Relaxed structures: HfTiSe2Te2

Sheets with different numbers of (100) layers were taken from layered HfTiSe2Te2, stacked as in the bulk. Indices refer to the conventional cell of the ordered crystal (Pm). On the hexagonal axes of the simpler crystal in which Ti and Hf aren't told apart, (100) is of the type {0001}. Each sheet stands free in vacuum, and its atoms and in-plane lattice relaxed.

HfTiSe2Te2 (Pm), relaxed in rev-vdW-DF2 (Quantum ESPRESSO):
{"group": "Pm", "cell": {"a": 6.445, "b": 3.726, "c": 6.478, "beta": 90.13}, "sites": [["Hf", "1b", 0.0241, 0.5, 0.5004], ["Se", "1a", 0.2519, 0, 0.3235], ["Se", "1b", 0.242, 0.5, 0.8435], ["Te", "1a", 0.7298, 0, 0.6729], ["Te", "1b", 0.7352, 0.5, 0.1602], ["Ti", "1a", 0.017, 0, 0.9994]]}

A sheet of HfTiSe2Te2 (Pm), 1 layer, relaxed in rev-vdW-DF2 (Quantum ESPRESSO):
6
Lattice="3.739 0 0 0 6.4785 0 0 0 16.3727" pbc="T T F"
Te 0 2.121 6.509
Te 1.87 5.437 6.54
Ti 0 0.003 8.356
Hf 1.87 3.236 8.411
Se 1.87 1.014 9.795
Se 0 4.386 9.86

A sheet of HfTiSe2Te2 (Pm), 2 layers, relaxed in rev-vdW-DF2 (Quantum ESPRESSO):
12
Lattice="3.7355 0 0 0 6.4743 0 0 0 22.7933" pbc="T T F"
Te 0 2.112 6.488
Te 1.868 5.433 6.522
Ti 0 6.472 8.344
Hf 1.868 3.231 8.384
Se 1.868 1.013 9.785
Se 0 4.377 9.847
Te 0 2.12 12.945
Te 1.868 5.432 12.979
Ti 0 0.006 14.787
Hf 1.868 3.233 14.848
Se 1.868 1.012 16.235
Se 0 4.385 16.301
